Relaxed structures: Si

In pure Si, one Si atom in 60 (site 1 of 3) was replaced by Cl, Co or Zn. All runs used one cell of 60 atoms, in which the atoms and the lattice relaxed.

Si (Cmcm), relaxed in HSEsol:
{"group": "Cmcm", "cell": {"a": 3.809, "b": 10.658, "c": 12.624}, "sites": [["Si", "8f", 0, 0.0287, 0.0905], ["Si", "8f", 0, 0.2428, 0.0549], ["Si", "8f", 0, 0.4286, 0.1573]]}

Cl substituting for Si (site 1 of 3) in Si (Cmcm), 1 in 60, relaxed in r2SCAN:
60
Lattice="0 -10.7341 0.0544 -9.5752 -5.367 0.0272 0 0.0646 -12.7102" pbc="T T T"
Si -7.66 -7.928 -12.06
Si -5.735 -13.424 -11.955
Si -0.01 -8.057 -11.983
Si -3.834 -8.047 -11.975
Si -1.911 -2.68 -12.002
Si -1.923 -4.975 -11.553
Si -9.571 -15.714 -11.49
Si -3.822 -10.342 -11.526
Si -5.749 -4.98 -11.545
Cl -7.66 -9.797 -10.983
Si -1.914 -11.423 -10.655
Si -3.831 -6.056 -10.682
Si -7.66 -6.017 -10.67
Si -5.436 -11.654 -10.506
Si -0.31 -6.287 -10.533
Si -1.918 -11.464 -8.305
Si -7.66 -6.111 -8.321
Si -3.827 -6.096 -8.332
Si -0.007 -6.136 -8.256
Si -5.738 -11.503 -8.229
Si -5.746 -5.037 -7.478
Si -1.926 -5.024 -7.474
Si -9.574 -15.771 -7.423
Si -3.819 -10.391 -7.447
Si -7.66 -10.443 -7.344
Si -1.923 -2.724 -7.057
Si -7.66 -8.128 -7.03
Si -3.822 -8.091 -7.03
Si -9.571 -13.489 -6.946
Si -5.749 -13.489 -6.946
Si -0.008 -2.562 -5.677
Si -7.66 -13.325 -5.559
Si -5.737 -7.929 -5.649
Si -1.922 -7.94 -5.606
Si -3.823 -2.572 -5.633
Si -3.824 -11.003 -5.154
Si -9.571 -5.644 -5.176
Si -5.749 -5.644 -5.176
Si -1.922 -5.636 -5.182
Si -7.66 -11.083 -4.899
Si -5.71 -9.883 -4.32
Si -1.912 -9.938 -4.306
Si -7.66 -4.582 -4.309
Si -3.833 -4.571 -4.333
Si -0.035 -4.516 -4.347
Si -7.66 -11.364 -2.068
Si -9.559 -9.982 -1.974
Si -5.761 -9.982 -1.974
Si -1.917 -9.975 -1.952
Si -3.828 -4.608 -1.979
Si -7.66 -4.575 -1.946
Si -3.844 -11.041 -1.11
Si -9.569 -5.68 -1.125
Si -5.751 -5.68 -1.125
Si -1.901 -5.674 -1.137
Si -5.73 -7.992 -0.684
Si -1.924 -7.969 -0.67
Si -3.821 -2.602 -0.697
Si -0.015 -2.625 -0.711
Si -7.66 -13.241 -0.646

Cl substituting for Si (site 1 of 3) in Si (Cmcm), 1 in 60, relaxed in PBEsol:
60
Lattice="0 -10.7022 0.0459 -9.5501 -5.3511 0.023 0 0.0547 -12.6739" pbc="T T T"
Si -7.64 -7.927 -12.03
Si -1.914 -2.672 -11.968
Si -9.543 -13.383 -11.936
Si -5.737 -13.383 -11.936
Si -3.816 -8.023 -11.945
Si -9.542 -15.676 -11.462
Si -3.816 -10.312 -11.502
Si -5.738 -4.973 -11.508
Si -1.914 -4.961 -11.525
Cl -7.64 -9.916 -11.015
Si -3.814 -6.04 -10.655
Si -1.916 -11.391 -10.632
Si -7.64 -6.025 -10.63
Si -5.493 -11.566 -10.509
Si -0.237 -6.215 -10.532
Si -1.915 -11.434 -8.289
Si -7.64 -6.102 -8.289
Si -3.815 -6.083 -8.312
Si -9.547 -11.46 -8.213
Si -5.734 -11.46 -8.213
Si -5.729 -5.026 -7.46
Si -1.919 -5.012 -7.462
Si -3.811 -10.363 -7.439
Si -0.001 -10.377 -7.437
Si -7.64 -10.43 -7.28
Si -7.64 -8.112 -7.012
Si -3.811 -8.069 -7.017
Si -1.919 -2.718 -7.04
Si -9.548 -13.448 -6.944
Si -5.732 -13.448 -6.944
Si -0.01 -2.559 -5.664
Si -7.64 -13.294 -5.563
Si -5.72 -7.91 -5.641
Si -1.917 -7.924 -5.598
Si -3.813 -2.573 -5.62
Si -9.549 -5.631 -5.163
Si -5.731 -5.631 -5.163
Si -1.916 -5.625 -5.173
Si -3.814 -10.976 -5.15
Si -7.64 -11.081 -4.824
Si -5.69 -9.853 -4.315
Si -1.909 -9.912 -4.299
Si -7.64 -4.574 -4.303
Si -3.821 -4.561 -4.322
Si -0.04 -4.502 -4.338
Si -7.64 -11.342 -2.126
Si -9.532 -9.953 -1.973
Si -5.748 -9.953 -1.973
Si -3.821 -4.596 -1.97
Si -1.909 -9.948 -1.947
Si -7.64 -4.563 -1.945
Si -3.836 -11.006 -1.115
Si -9.538 -5.668 -1.12
Si -5.742 -5.668 -1.12
Si -1.894 -5.655 -1.138
Si -7.64 -13.204 -0.673
Si -5.709 -7.976 -0.685
Si -1.91 -7.946 -0.669
Si -3.82 -2.595 -0.692
Si -0.021 -2.625 -0.708

Cl substituting for Si (site 1 of 3) in Si (Cmcm), 1 in 60, relaxed in r2SCAN+rVV10:
60
Lattice="0 -10.7243 0.0551 -9.5517 -5.3622 0.0276 0 0.0656 -12.6796" pbc="T T T"
Si -7.641 -7.926 -12.029
Si -1.907 -2.677 -11.97
Si -5.722 -13.413 -11.922
Si -0.009 -8.05 -11.949
Si -3.824 -8.039 -11.942
Si -9.548 -15.701 -11.458
Si -3.816 -10.33 -11.496
Si -5.735 -4.976 -11.513
Si -1.915 -4.968 -11.524
Cl -7.641 -9.805 -10.958
Si -3.819 -6.05 -10.655
Si -1.912 -11.412 -10.628
Si -7.641 -6.017 -10.642
Si -5.433 -11.637 -10.482
Si -0.298 -6.275 -10.51
Si -1.915 -11.452 -8.285
Si -7.641 -6.105 -8.3
Si -3.816 -6.09 -8.312
Si -5.727 -11.489 -8.209
Si -0.004 -6.127 -8.236
Si -5.732 -5.029 -7.462
Si -1.92 -5.016 -7.458
Si -3.811 -10.378 -7.43
Si 0.001 -10.391 -7.435
Si -7.641 -10.428 -7.327
Si -7.641 -8.117 -7.014
Si -3.812 -8.081 -7.015
Si -1.919 -2.719 -7.042
Si -9.547 -13.474 -6.932
Si -5.735 -13.474 -6.932
Si -0.009 -2.556 -5.659
Si -5.722 -7.918 -5.631
Si -1.917 -7.929 -5.588
Si -3.815 -2.567 -5.616
Si -7.641 -13.31 -5.544
Si -9.548 -5.636 -5.162
Si -5.735 -5.636 -5.162
Si -1.915 -5.629 -5.166
Si -3.816 -10.992 -5.139
Si -7.641 -11.071 -4.891
Si -5.698 -9.87 -4.307
Si -1.908 -9.926 -4.294
Si -7.641 -4.574 -4.296
Si -3.823 -4.564 -4.322
Si -0.033 -4.508 -4.334
Si -7.641 -11.363 -2.066
Si -9.532 -9.976 -1.966
Si -5.751 -9.976 -1.966
Si -3.819 -4.605 -1.974
Si -1.912 -9.968 -1.946
Si -7.641 -4.57 -1.94
Si -3.836 -11.034 -1.109
Si -9.545 -5.679 -1.124
Si -5.738 -5.679 -1.124
Si -1.895 -5.672 -1.137
Si -5.715 -7.988 -0.684
Si -1.918 -7.964 -0.67
Si -3.813 -2.602 -0.698
Si -0.016 -2.626 -0.712
Si -7.641 -13.231 -0.641

Cl substituting for Si (site 1 of 3) in Si (Cmcm), 1 in 60, relaxed in HSE06:
60
Lattice="0 -10.6943 0.0509 -9.5774 -5.3471 0.0254 0 0.0602 -12.7087" pbc="T T T"
Si -7.662 -7.923 -12.057
Si -5.745 -13.375 -11.965
Si -3.832 -8.018 -11.977
Si -0.001 -8.028 -11.99
Si -1.915 -2.671 -12.002
Si -1.932 -4.96 -11.559
Si -9.57 -15.666 -11.493
Si -3.814 -10.307 -11.534
Si -5.754 -4.971 -11.544
Cl -7.662 -9.846 -11.014
Si -1.913 -11.386 -10.654
Si -7.662 -6.014 -10.667
Si -3.833 -6.039 -10.68
Si -5.464 -11.579 -10.524
Si -0.283 -6.232 -10.549
Si -1.919 -11.421 -8.305
Si -7.662 -6.089 -8.317
Si -3.827 -6.074 -8.331
Si -0.002 -6.101 -8.255
Si -5.744 -11.448 -8.229
Si 0.001 -10.366 -7.451
Si -5.747 -5.019 -7.476
Si -1.927 -5.004 -7.475
Si -3.819 -10.351 -7.449
Si -7.662 -10.408 -7.326
Si -1.925 -2.712 -7.052
Si -9.575 -13.434 -6.951
Si -5.749 -13.434 -6.951
Si -7.662 -8.097 -7.029
Si -3.821 -8.059 -7.027
Si -5.739 -7.899 -5.655
Si -0.007 -2.552 -5.681
Si -7.662 -13.274 -5.57
Si -1.922 -7.91 -5.61
Si -3.825 -2.563 -5.636
Si -3.824 -10.96 -5.159
Si -9.573 -5.621 -5.177
Si -5.751 -5.621 -5.177
Si -1.923 -5.613 -5.185
Si -7.662 -11.053 -4.87
Si -1.912 -9.901 -4.307
Si -5.711 -9.845 -4.323
Si -7.662 -4.563 -4.31
Si -3.835 -4.554 -4.332
Si -0.036 -4.498 -4.349
Si -7.662 -11.336 -2.105
Si -9.556 -9.949 -1.978
Si -5.768 -9.949 -1.978
Si -1.915 -9.941 -1.95
Si -3.831 -4.594 -1.976
Si -7.662 -4.56 -1.944
Si -3.848 -10.999 -1.116
Si -9.568 -5.663 -1.122
Si -5.756 -5.663 -1.122
Si -1.899 -5.652 -1.141
Si -7.662 -13.191 -0.652
Si -5.731 -7.973 -0.678
Si -1.92 -7.94 -0.666
Si -3.827 -2.593 -0.691
Si -0.015 -2.626 -0.704

Co substituting for Si (site 1 of 3) in Si (Cmcm), 1 in 60, spin-polarized, relaxed in r2SCAN:
60
Lattice="0 -10.7208 0.0092 -9.5176 -5.3604 0.0046 0 0.0108 -12.7048" pbc="T T T"
Si -7.614 -8.172 -12.063
Si -5.711 -13.484 -11.967
Si -3.817 -8.101 -11.998
Si 0 -8.124 -11.972
Si -1.893 -2.741 -12.002
Si -5.702 -5.06 -11.551
Co -7.614 -10.375 -11.517
Si -3.891 -10.399 -11.543
Si -0.009 -10.42 -11.546
Si -1.82 -5.038 -11.548
Si -9.402 -11.514 -10.683
Si -5.826 -11.514 -10.683
Si -1.945 -11.477 -10.699
Si -7.614 -6.173 -10.725
Si -3.765 -6.116 -10.704
Si -7.614 -6.144 -8.367
Si -3.803 -6.131 -8.354
Si -9.512 -11.504 -8.342
Si -5.717 -11.504 -8.342
Si -1.907 -11.492 -8.35
Si -9.514 -15.784 -7.493
Si -7.614 -10.42 -7.477
Si -3.811 -10.417 -7.498
Si -5.714 -5.063 -7.503
Si -1.899 -5.056 -7.502
Si -3.809 -8.122 -7.052
Si -1.902 -2.762 -7.057
Si -9.512 -13.491 -7.04
Si -5.716 -13.491 -7.04
Si -7.614 -8.123 -7.046
Si -1.905 -7.965 -5.653
Si -3.806 -2.605 -5.658
Si 0 -2.603 -5.651
Si -7.614 -13.326 -5.638
Si -5.71 -7.963 -5.646
Si -7.614 -11.033 -5.186
Si -3.809 -11.03 -5.201
Si -5.709 -5.668 -5.199
Si -1.902 -5.67 -5.205
Si -0.002 -0.308 -5.204
Si 0 -4.596 -4.351
Si -5.71 -9.956 -4.346
Si -1.908 -9.951 -4.345
Si -7.614 -4.593 -4.347
Si -3.803 -4.591 -4.349
Si -5.709 -9.931 -1.998
Si -1.914 -9.932 -1.991
Si -3.797 -4.572 -1.996
Si -0.002 -4.57 -2.003
Si -7.614 -4.539 -1.997
Si -5.709 -5.635 -1.156
Si -0.002 -0.275 -1.161
Si -3.817 -11.013 -1.133
Si -1.893 -5.652 -1.137
Si -7.614 -10.91 -1.035
Si -7.614 -13.258 -0.661
Si -5.7 -7.929 -0.725
Si -1.903 -7.948 -0.684
Si -3.808 -2.588 -0.689
Si -0.011 -2.568 -0.729

Co substituting for Si (site 1 of 3) in Si (Cmcm), 1 in 60, spin-polarized, relaxed in PBEsol:
60
Lattice="0 -10.7227 -0.0167 -9.4724 -5.3613 -0.0083 0 -0.0198 -12.6394" pbc="T T T"
Si -7.578 -8.155 -11.997
Si -3.798 -8.143 -11.952
Si -5.668 -13.533 -11.943
Si -0.015 -8.171 -11.935
Si -1.886 -2.782 -11.944
Si -0.032 -10.455 -11.51
Si -3.891 -10.44 -11.509
Si -5.652 -5.093 -11.501
Si -1.793 -5.079 -11.5
Co -7.578 -10.309 -11.394
Si -9.289 -11.539 -10.72
Si -5.867 -11.539 -10.72
Si -1.956 -11.524 -10.674
Si -7.578 -6.171 -10.689
Si -3.728 -6.162 -10.666
Si -9.457 -11.519 -8.372
Si -5.699 -11.519 -8.372
Si -1.9 -11.515 -8.334
Si -7.578 -6.163 -8.342
Si -3.783 -6.154 -8.326
Si -9.469 -15.8 -7.499
Si -7.578 -10.435 -7.476
Si -3.805 -10.436 -7.497
Si -5.687 -5.078 -7.483
Si -1.878 -5.075 -7.489
Si -9.465 -13.502 -7.066
Si -5.691 -13.502 -7.066
Si -7.578 -8.141 -7.033
Si -3.796 -8.143 -7.039
Si -1.887 -2.782 -7.03
Si -7.578 -13.346 -5.651
Si -9.469 -7.989 -5.618
Si -5.687 -7.989 -5.618
Si -1.891 -7.982 -5.648
Si -3.793 -2.621 -5.64
Si -7.578 -11.057 -5.193
Si -3.803 -11.049 -5.202
Si -5.682 -5.69 -5.19
Si -1.881 -5.688 -5.194
Si -0.001 -0.329 -5.181
Si -1.901 -9.967 -4.356
Si -9.461 -9.978 -4.321
Si -5.695 -9.978 -4.321
Si -7.578 -4.604 -4.338
Si -3.782 -4.605 -4.347
Si -9.44 -9.949 -1.973
Si -5.716 -9.949 -1.973
Si -1.911 -9.928 -2.013
Si -3.772 -4.566 -2.005
Si -7.578 -4.535 -1.995
Si -3.801 -11.014 -1.156
Si -5.677 -5.639 -1.164
Si -0.007 -0.277 -1.155
Si -1.883 -5.652 -1.148
Si -7.578 -10.914 -0.89
Si -7.578 -13.281 -0.681
Si -5.675 -7.933 -0.735
Si -1.902 -7.949 -0.718
Si -3.781 -2.588 -0.709
Si -0.008 -2.572 -0.727

Co substituting for Si (site 1 of 3) in Si (Cmcm), 1 in 60, spin-polarized, relaxed in r2SCAN+rVV10:
60
Lattice="0 -10.7163 0.0046 -9.4962 -5.3582 0.0023 0 0.0054 -12.6694" pbc="T T T"
Si -7.597 -8.17 -12.023
Si -3.809 -8.104 -11.965
Si -1.889 -2.746 -11.967
Si -5.697 -13.486 -11.938
Si -0.001 -8.128 -11.94
Co -7.597 -10.367 -11.478
Si -3.884 -10.398 -11.514
Si -0.011 -10.42 -11.517
Si -5.687 -5.062 -11.519
Si -1.814 -5.04 -11.517
Si -9.378 -11.516 -10.663
Si -5.816 -11.516 -10.663
Si -1.943 -11.479 -10.674
Si -7.597 -6.173 -10.696
Si -3.754 -6.12 -10.676
Si -9.49 -11.502 -8.328
Si -5.704 -11.502 -8.328
Si -1.903 -11.491 -8.332
Si -7.597 -6.144 -8.346
Si -3.795 -6.133 -8.334
Si -9.493 -15.779 -7.482
Si -7.597 -10.416 -7.464
Si -3.803 -10.414 -7.485
Si -5.701 -5.063 -7.487
Si -1.895 -5.056 -7.487
Si -9.491 -13.488 -7.031
Si -5.703 -13.488 -7.031
Si -7.597 -8.122 -7.032
Si -3.801 -8.122 -7.039
Si -1.897 -2.764 -7.041
Si -7.597 -13.324 -5.627
Si -5.698 -7.963 -5.63
Si -1.9 -7.964 -5.639
Si -3.798 -2.606 -5.642
Si 0 -2.605 -5.632
Si -7.597 -11.034 -5.174
Si -3.801 -11.03 -5.189
Si -5.696 -5.671 -5.185
Si -1.896 -5.672 -5.191
Si -0.002 -0.313 -5.188
Si -9.495 -9.956 -4.336
Si -5.699 -9.956 -4.336
Si -1.904 -9.949 -4.338
Si -7.597 -4.593 -4.338
Si -3.794 -4.591 -4.34
Si -9.495 -9.927 -1.993
Si -5.699 -9.927 -1.993
Si -1.91 -9.927 -1.991
Si -3.788 -4.569 -1.994
Si -7.597 -4.535 -1.995
Si -5.696 -5.634 -1.158
Si -0.001 -0.276 -1.16
Si -3.808 -11.009 -1.137
Si -1.889 -5.651 -1.14
Si -7.597 -10.908 -1.024
Si -7.597 -13.255 -0.669
Si -5.688 -7.925 -0.727
Si -1.899 -7.944 -0.69
Si -3.799 -2.586 -0.693
Si -0.009 -2.567 -0.73

Co substituting for Si (site 1 of 3) in Si (Cmcm), 1 in 60, spin-polarized, relaxed in HSEsol:
60
Lattice="0 -10.6559 0.0347 -9.4571 -5.328 0.0173 0 0.0409 -12.6823" pbc="T T T"
Si -7.566 -8.091 -12.082
Si -3.802 -8.012 -11.958
Si -1.872 -2.684 -11.975
Si -9.449 -13.366 -11.913
Si -5.683 -13.366 -11.913
Co -7.566 -10.297 -11.492
Si -3.897 -10.297 -11.488
Si -0.005 -10.327 -11.505
Si -5.67 -4.999 -11.523
Si -1.778 -4.969 -11.505
Si -1.943 -11.362 -10.658
Si -7.566 -6.13 -10.704
Si -3.731 -6.034 -10.675
Si -9.342 -11.444 -10.584
Si -5.79 -11.444 -10.584
Si -5.674 -11.439 -8.267
Si -1.894 -11.413 -8.314
Si -7.566 -6.103 -8.348
Si -3.78 -6.085 -8.332
Si 0 -6.111 -8.284
Si -3.779 -10.345 -7.451
Si -5.68 -5.029 -7.473
Si -1.895 -5.017 -7.468
Si -9.452 -15.685 -7.438
Si -7.566 -10.353 -7.426
Si -9.452 -13.408 -6.975
Si -5.679 -13.408 -6.975
Si -7.566 -8.064 -7.02
Si -3.783 -8.061 -7.027
Si -1.892 -2.733 -7.044
Si -7.566 -13.239 -5.581
Si -5.672 -7.903 -5.628
Si -1.898 -7.911 -5.618
Si -3.776 -2.583 -5.635
Si -0.002 -2.575 -5.646
Si -3.778 -10.956 -5.167
Si -5.672 -5.624 -5.175
Si -1.897 -5.628 -5.185
Si -0.002 -0.296 -5.193
Si -7.566 -10.956 -5.145
Si -5.667 -9.879 -4.33
Si -1.897 -9.878 -4.304
Si -7.566 -4.555 -4.321
Si -0.008 -4.551 -4.348
Si -3.777 -4.55 -4.322
Si -5.656 -9.854 -1.997
Si -1.908 -9.86 -1.957
Si -7.566 -4.491 -1.981
Si -3.766 -4.532 -1.974
Si -0.018 -4.526 -2.015
Si -0.004 -0.254 -1.162
Si -3.799 -10.94 -1.093
Si -7.566 -10.817 -1.079
Si -5.671 -5.582 -1.145
Si -1.875 -5.612 -1.11
Si -5.654 -7.864 -0.73
Si -1.89 -7.895 -0.651
Si -3.785 -2.567 -0.668
Si -0.02 -2.536 -0.747
Si -7.566 -13.145 -0.636

Co substituting for Si (site 1 of 3) in Si (Cmcm), 1 in 60, spin-polarized, relaxed in HSE06:
60
Lattice="0 -10.6932 0.0361 -9.5117 -5.3466 0.0181 0 0.0426 -12.7427" pbc="T T T"
Si -7.609 -8.101 -12.132
Si -9.507 -13.41 -11.972
Si -5.711 -13.41 -11.972
Si -3.822 -8.041 -12.016
Si -1.885 -2.695 -12.035
Si -0.004 -10.359 -11.562
Si -5.703 -5.012 -11.58
Si -1.805 -4.988 -11.56
Co -7.609 -10.343 -11.549
Si -3.902 -10.335 -11.542
Si -7.609 -6.134 -10.752
Si -1.945 -11.402 -10.706
Si -3.762 -6.056 -10.724
Si -9.424 -11.486 -10.63
Si -5.795 -11.486 -10.63
Si -1.904 -11.449 -8.351
Si -7.609 -6.119 -8.385
Si -3.803 -6.103 -8.369
Si -5.704 -11.477 -8.302
Si -0.003 -6.13 -8.32
Si -9.506 -15.738 -7.47
Si -7.609 -10.389 -7.462
Si -3.8 -10.38 -7.482
Si -5.712 -5.045 -7.506
Si -1.907 -5.034 -7.5
Si -7.609 -8.091 -7.052
Si -3.804 -8.087 -7.055
Si -1.903 -2.741 -7.073
Si -9.508 -13.453 -7.002
Si -5.711 -13.453 -7.002
Si -5.706 -7.928 -5.657
Si -3.798 -2.589 -5.662
Si -0.001 -2.581 -5.675
Si -7.609 -13.282 -5.607
Si -1.909 -7.936 -5.644
Si -7.609 -10.989 -5.171
Si -3.799 -10.99 -5.19
Si -5.705 -5.64 -5.2
Si -1.908 -5.643 -5.208
Si -0.002 -0.293 -5.218
Si -5.699 -9.911 -4.351
Si -0.008 -4.564 -4.369
Si -1.907 -9.911 -4.324
Si -7.609 -4.569 -4.341
Si -3.8 -4.565 -4.342
Si -5.688 -9.89 -2.005
Si -1.918 -9.896 -1.966
Si -7.609 -4.517 -1.988
Si -3.789 -4.55 -1.984
Si -0.019 -4.543 -2.024
Si -0.005 -0.259 -1.166
Si -3.819 -10.978 -1.097
Si -7.609 -10.874 -1.114
Si -5.702 -5.606 -1.148
Si -1.888 -5.632 -1.116
Si -5.69 -7.895 -0.725
Si -1.902 -7.923 -0.654
Si -3.805 -2.576 -0.672
Si -0.017 -2.549 -0.743
Si -7.609 -13.201 -0.635

Zn substituting for Si (site 1 of 3) in Si (Cmcm), 1 in 60, spin-polarized, relaxed in r2SCAN:
60
Lattice="0 -10.7357 0.0283 -9.5375 -5.3679 0.0142 0 0.0337 -12.7193" pbc="T T T"
Si -5.697 -13.463 -11.964
Si -7.63 -8.099 -12.019
Si -3.825 -8.099 -11.996
Si -0.025 -8.095 -11.978
Si -1.898 -2.731 -12.011
Si 0 -10.389 -11.558
Si -5.722 -5.021 -11.572
Si -3.822 -10.398 -11.527
Si -1.901 -5.03 -11.542
Zn -7.63 -10.333 -11.349
Si -5.692 -11.52 -10.664
Si -1.898 -11.472 -10.694
Si -0.03 -6.152 -10.678
Si -7.63 -6.103 -10.737
Si -3.824 -6.105 -10.708
Si -7.63 -6.134 -8.376
Si -3.817 -6.13 -8.356
Si -5.708 -11.524 -8.334
Si -1.906 -11.497 -8.342
Si -0.014 -6.156 -8.348
Si -9.531 -15.794 -7.467
Si -7.63 -10.439 -7.487
Si -3.814 -10.425 -7.476
Si -5.729 -5.058 -7.496
Si -1.909 -5.057 -7.49
Si -7.63 -8.133 -7.066
Si -3.815 -8.124 -7.052
Si -1.907 -2.756 -7.067
Si -9.536 -13.498 -7.019
Si -5.724 -13.498 -7.019
Si -7.63 -13.328 -5.607
Si -9.533 -7.96 -5.643
Si -5.726 -7.96 -5.643
Si -1.912 -7.963 -5.632
Si -3.811 -2.595 -5.646
Si -7.63 -11.028 -5.183
Si -3.813 -11.032 -5.182
Si -9.535 -5.664 -5.197
Si -5.725 -5.664 -5.197
Si -1.91 -5.664 -5.196
Si -1.909 -9.951 -4.33
Si -5.72 -9.947 -4.332
Si -7.63 -4.581 -4.334
Si -3.814 -4.583 -4.344
Si -0.002 -4.579 -4.346
Si -5.71 -9.94 -1.975
Si -1.916 -9.94 -1.983
Si -7.63 -4.566 -1.983
Si -3.807 -4.572 -1.997
Si -0.012 -4.572 -1.989
Si -7.63 -11.043 -1.221
Si -5.711 -5.656 -1.153
Si -0.011 -0.288 -1.167
Si -3.811 -11.029 -1.111
Si -1.912 -5.661 -1.125
Si -1.917 -7.956 -0.689
Si -9.528 -7.94 -0.693
Si -5.732 -7.94 -0.693
Si -3.806 -2.588 -0.703
Si -7.63 -13.309 -0.63

Zn substituting for Si (site 1 of 3) in Si (Cmcm), 1 in 60, spin-polarized, relaxed in PBEsol:
60
Lattice="0 -10.7176 0.0353 -9.4915 -5.3588 0.0176 0 0.0419 -12.7123" pbc="T T T"
Si -7.593 -8.075 -12.029
Si -3.808 -8.071 -11.985
Si -0.016 -8.069 -11.967
Si -1.886 -2.712 -12.003
Si -5.679 -13.428 -11.95
Si -5.693 -5.003 -11.563
Si -3.824 -10.367 -11.514
Si -0.002 -10.362 -11.545
Si -1.871 -5.008 -11.532
Zn -7.593 -10.324 -11.414
Si -1.899 -11.445 -10.682
Si -7.593 -6.095 -10.728
Si -3.796 -6.086 -10.699
Si -0.008 -6.137 -10.654
Si -5.687 -11.495 -10.636
Si -7.593 -6.127 -8.371
Si -3.797 -6.12 -8.35
Si -5.681 -11.511 -8.312
Si -1.898 -11.479 -8.332
Si -0.013 -6.152 -8.33
Si -9.485 -15.769 -7.45
Si -7.593 -10.422 -7.469
Si -3.795 -10.406 -7.463
Si -5.701 -5.051 -7.485
Si -1.9 -5.047 -7.481
Si -7.593 -8.116 -7.061
Si -1.899 -2.747 -7.065
Si -9.489 -13.477 -7
Si -5.697 -13.477 -7
Si -3.796 -8.106 -7.047
Si -7.593 -13.308 -5.585
Si -1.905 -7.951 -5.621
Si -9.488 -7.948 -5.637
Si -5.699 -7.948 -5.637
Si -3.79 -2.592 -5.639
Si -7.593 -11.009 -5.169
Si -3.796 -11.013 -5.174
Si -9.489 -5.655 -5.189
Si -5.697 -5.655 -5.189
Si -1.899 -5.654 -5.192
Si -5.691 -9.924 -4.325
Si -1.901 -9.93 -4.318
Si -7.593 -4.574 -4.322
Si -3.794 -4.571 -4.335
Si -0.004 -4.565 -4.342
Si -5.692 -9.922 -1.977
Si -1.912 -9.915 -1.973
Si -3.783 -4.556 -1.99
Si -0.003 -4.563 -1.995
Si -7.593 -4.549 -1.975
Si -0.013 -0.283 -1.166
Si -7.593 -10.981 -1.138
Si -3.801 -11.005 -1.101
Si -5.681 -5.642 -1.148
Si -1.894 -5.646 -1.118
Si -5.695 -7.924 -0.704
Si -1.905 -7.94 -0.679
Si -3.79 -2.581 -0.697
Si 0 -2.565 -0.722
Si -7.593 -13.266 -0.64

Zn substituting for Si (site 1 of 3) in Si (Cmcm), 1 in 60, spin-polarized, relaxed in r2SCAN+rVV10:
60
Lattice="0 -10.7299 0.0271 -9.516 -5.3649 0.0135 0 0.0322 -12.6862" pbc="T T T"
Si -7.613 -8.095 -11.98
Si -3.816 -8.096 -11.963
Si -1.894 -2.731 -11.977
Si -5.684 -13.458 -11.933
Si -0.026 -8.093 -11.947
Si -3.813 -10.392 -11.497
Si -0.001 -10.383 -11.527
Si -5.708 -5.018 -11.541
Si -1.896 -5.027 -11.51
Zn -7.613 -10.322 -11.311
Si -1.895 -11.468 -10.667
Si -0.029 -6.15 -10.653
Si -7.613 -6.099 -10.709
Si -3.815 -6.103 -10.681
Si -5.681 -11.515 -10.64
Si -7.613 -6.132 -8.356
Si -5.696 -11.518 -8.316
Si -1.902 -11.492 -8.322
Si -0.013 -6.154 -8.329
Si -3.808 -6.127 -8.335
Si -9.51 -15.784 -7.452
Si -7.613 -10.432 -7.472
Si -3.806 -10.419 -7.46
Si -5.716 -5.055 -7.479
Si -1.904 -5.054 -7.474
Si -7.613 -8.129 -7.052
Si -1.903 -2.755 -7.052
Si -9.514 -13.491 -7.006
Si -5.711 -13.491 -7.006
Si -3.807 -8.12 -7.038
Si -7.613 -13.321 -5.591
Si -9.512 -7.957 -5.626
Si -5.714 -7.957 -5.626
Si -1.907 -7.959 -5.616
Si -3.802 -2.594 -5.63
Si -7.613 -11.023 -5.169
Si -3.805 -11.028 -5.167
Si -9.513 -5.663 -5.182
Si -5.713 -5.663 -5.182
Si -1.904 -5.663 -5.181
Si -5.708 -9.941 -4.32
Si -1.905 -9.945 -4.32
Si -7.613 -4.579 -4.323
Si -3.805 -4.581 -4.333
Si -0.002 -4.576 -4.333
Si -5.699 -9.934 -1.969
Si -1.911 -9.934 -1.98
Si -7.613 -4.564 -1.979
Si -3.798 -4.569 -1.994
Si -0.01 -4.569 -1.983
Si -7.613 -11.041 -1.217
Si -5.698 -5.656 -1.153
Si -0.011 -0.291 -1.166
Si -3.802 -11.024 -1.112
Si -1.907 -5.659 -1.125
Si -1.913 -7.952 -0.692
Si -9.506 -7.936 -0.694
Si -5.72 -7.936 -0.694
Si -3.797 -2.587 -0.706
Si -7.613 -13.304 -0.633
